Relaxed structures: AlSn4

Films of AlSn4 with (001) faces were cut to different thicknesses. Each has the bulk's composition, and bare surfaces. The in-plane lattice was held at the bulk's, and all atoms relaxed.

The (001) surface of AlSn4 (Ccce), 6.6 Å film, relaxed in PBEsol:
10
Lattice="6.8632 0.0015 0 -2.9261 5.6201 0 0 0 18.5719" pbc="T T F"
Sn 0.194 3.185 6.846
Sn 2.28 5.246 6.846
Al -2.195 4.215 7.592
Sn 1.239 1.112 8.713
Sn 4.161 1.7 8.713
Sn -0.224 3.922 9.858
Sn 2.698 4.51 9.858
Al -0.732 1.405 10.979
Sn 1.657 0.375 11.726
Sn 3.743 2.436 11.726

The (001) surface of AlSn4 (Ccce), 9.9 Å film, relaxed in PBEsol:
15
Lattice="6.8632 0.0015 0 -2.9261 5.6201 0 0 0 21.8786" pbc="T T F"
Sn 0.175 3.111 6.699
Sn 2.299 5.321 6.699
Al -2.195 4.215 7.577
Sn 1.203 1.207 8.751
Sn 4.197 1.605 8.751
Sn -0.234 3.993 9.726
Sn 2.708 4.439 9.726
Al -0.732 1.405 10.939
Sn 1.674 0.329 12.153
Sn 3.727 2.483 12.153
Sn 0.216 3.104 13.127
Sn 2.258 5.328 13.127
Al -2.195 4.215 14.301
Sn 1.186 1.17 15.18
Sn 4.214 1.642 15.18

The (001) surface of AlSn4 (Ccce), 13.2 Å film, relaxed in PBEsol:
20
Lattice="6.8632 0.0015 0 -2.9261 5.6201 0 0 0 25.1854" pbc="T T F"
Sn 0.175 3.082 6.698
Sn 2.299 5.35 6.698
Al -2.195 4.215 7.584
Sn 1.21 1.186 8.737
Sn 4.19 1.626 8.737
Sn -0.246 4.038 9.785
Sn 2.72 4.394 9.785
Al -0.732 1.405 10.88
Sn 1.679 0.287 12.124
Sn 3.721 2.524 12.124
Sn 0.216 3.097 13.062
Sn 2.258 5.334 13.062
Al -2.195 4.215 14.305
Sn 1.217 1.228 15.4
Sn 4.184 1.584 15.4
Sn -0.253 3.996 16.449
Sn 2.727 4.436 16.449
Al -0.732 1.405 17.601
Sn 1.638 0.272 18.487
Sn 3.762 2.54 18.487
